Relaxed structures: Ni5Pd3

In Ni5Pd3, every Ni atom was replaced by Ag, Pt or Au. Each began in the structure of Ni5Pd3, and the atoms and the lattice relaxed within its symmetry.

Pd3Pt5 (I4/mmm), relaxed in PBE (Quantum ESPRESSO):
{"group": "I4/mmm", "cell": {"a": 5.589, "c": 7.917}, "sites": [["Pd", "2b", 0, 0, 0.5], ["Pd", "4c", 0, 0.5, 0], ["Pt", "2a", 0, 0, 0], ["Pt", "8f", 0.25, 0.25, 0.25]]}

Pd3Pt5 (I4/mmm), held on the lattice of Ni5Pd3, relaxed in PBE (Quantum ESPRESSO):
{"group": "I4/mmm", "cell": {"a": 5.3, "c": 7.254}, "sites": [["Pd", "2a", 0, 0, 0], ["Pd", "4c", 0, 0.5, 0], ["Pt", "2b", 0, 0, 0.5], ["Pt", "8f", 0.25, 0.25, 0.25]]}
